Relaxed structures: MnAu3Cu

In MnAu3Cu, every Mn atom was replaced by Fe, Co or Re. Each began in the structure of MnAu3Cu, and the atoms and the lattice relaxed within its symmetry.

MnAu3Cu (C2/c), spin-polarized, relaxed in r2SCAN:
{"group": "C2/c", "cell": {"a": 4.732, "b": 14.643, "c": 4.729, "beta": 103.83}, "sites": [["Au", "4e", 0, 0.056, 0.75], ["Au", "4e", 0, 0.2501, 0.75], ["Au", "4e", 0, 0.4437, 0.75], ["Cu", "4e", 0, 0.3498, 0.25], ["Mn", "4e", 0, 0.1524, 0.25]]}

CoAu3Cu (C2/c), spin-polarized, not the ground state, relaxed in r2SCAN (doubtful):
{"group": "C2/c", "cell": {"a": 4.5, "b": 15.217, "c": 4.497, "beta": 94.56}, "sites": [["Au", "4e", 0, 0.0584, 0.75], ["Au", "4e", 0, 0.2498, 0.75], ["Au", "4e", 0, 0.441, 0.75], ["Co", "4e", 0, 0.153, 0.25], ["Cu", "4e", 0, 0.3468, 0.25]]}

ReAu3Cu (C2/c), spin-polarized, relaxed in r2SCAN (doubtful):
{"group": "C2/c", "cell": {"a": 4.789, "b": 14.229, "c": 4.788, "beta": 100.07}, "sites": [["Au", "4e", 0, 0.0519, 0.75], ["Au", "4e", 0, 0.2484, 0.75], ["Au", "4e", 0, 0.4443, 0.75], ["Cu", "4e", 0, 0.3447, 0.25], ["Re", "4e", 0, 0.151, 0.25]]}

ReAu3Cu (C2/c), held on the lattice of MnAu3Cu, spin-polarized, relaxed in PBEsol:
{"group": "C2/c", "cell": {"a": 4.68, "b": 14.407, "c": 4.681, "beta": 103.88}, "sites": [["Au", "4e", 0, 0.0519, 0.25], ["Au", "4e", 0, 0.2476, 0.25], ["Au", "4e", 0, 0.4435, 0.25], ["Cu", "4e", 0, 0.3426, 0.75], ["Re", "4e", 0, 0.15, 0.75]]}

ReAu3Cu (C2/c), held on the lattice of MnAu3Cu, spin-polarized, relaxed in r2SCAN (doubtful):
{"group": "C2/c", "cell": {"a": 4.733, "b": 14.641, "c": 4.729, "beta": 103.83}, "sites": [["Au", "4e", 0, 0.0526, 0.75], ["Au", "4e", 0, 0.2479, 0.75], ["Au", "4e", 0, 0.443, 0.75], ["Cu", "4e", 0, 0.3438, 0.25], ["Re", "4e", 0, 0.1512, 0.25]]}
